Computed properties of In3YSb2Te6 (Cm)

In3YSb2Te6 was modelled from InBiTe2 (R3m) by replacing Bi by Y, then replacing 66.7% of the Y by Sb in an ordered pattern.

PBEsol: plane-wave DFT (our DFT code), gave the structure
HSE06: hybrid DFT (VASP), relaxed for itself
PET-OMAD-S: machine-learned potential, relaxed for itself

Computing times, on virtual CPUs of a shared AMD EPYC server
Method | k-points | One run
PBEsol (our DFT code) | 4×4×3 | 83 s on 1 CPU
r2SCAN (our DFT code) | 4×4×3 | 79 s on 1 CPU
mTASK (VASP) | 4×4×3 | not given
HSE06 (VASP) | 2×2×2 | not given
N12-SX (VASP) | 2×2×2 | not given
PET-OMAD-S | n/a | under 1 s on 1 CPU
One run is the wall time to compute the 12-atom cell from scratch, at fixed geometry with those k-points, plus any analysis of its bands, orbitals and charges, which differs between methods. Semilocal runs correct the energies, forces and stresses of HSE06 (VASP) and N12-SX (VASP) for a coarse k-mesh, and a single run's time leaves them out.

Spin-orbit coupling is left out of the properties listed below, though the crystal holds Sb and Te. The HSE06 k-mesh is coarse, which can put its gap about 0.1 eV off.

The crystal is monoclinic (Cm). Its primitive cell in extended XYZ format, in Å:
12
Lattice="6.4842 3.749 -0.0037 -6.4795 3.741 0.0074 -2.1668 1.251 7.9521" pbc="T T T"
In -4.322 5.017 3.899
In 0.032 4.977 3.87
In 4.299 4.986 3.892
Te -2.187 6.258 6.207
Te -4.303 2.531 6.199
Te -0.022 2.463 6.195
Te 2.161 6.23 1.806
Te 0.011 2.506 1.806
Te -2.163 6.244 1.815
Sb -2.162 8.739 7.951
Sb -4.323 4.995 7.951
Y 2.165 3.745 0.015

Y has 6 Te at 3.06 to 3.09 Å; In has 6 Te at 3.22 to 3.47 Å; Sb has 6 Te at 3.02 to 3.09 Å.

Property | PBEsol | HSE06 | PET-OMAD-S
Band gap (eV) | 0.32 | 0.90 | n/a
Formation energy (eV/atom) | −0.388 | −0.485 | −0.384
Volume per atom (Å³) | 32.16 | 34.28 | 32.17
Bulk modulus (GPa) | 33 | n/a | 28
Harmonic-mean electron mass (m_e) | 0.159 | 0.213 | n/a
Harmonic-mean hole mass (m_e) | 0.43 | 0.70 | n/a

In PBEsol the gap is indirect; the valence edge is mainly Te p and In s.

At 0 K, PBEsol finds no imaginary vibration at the zone centre. Its PBEsol energy of mixing from InYTe2 and InSbTe2 in the R3m structure is +11 meV/atom.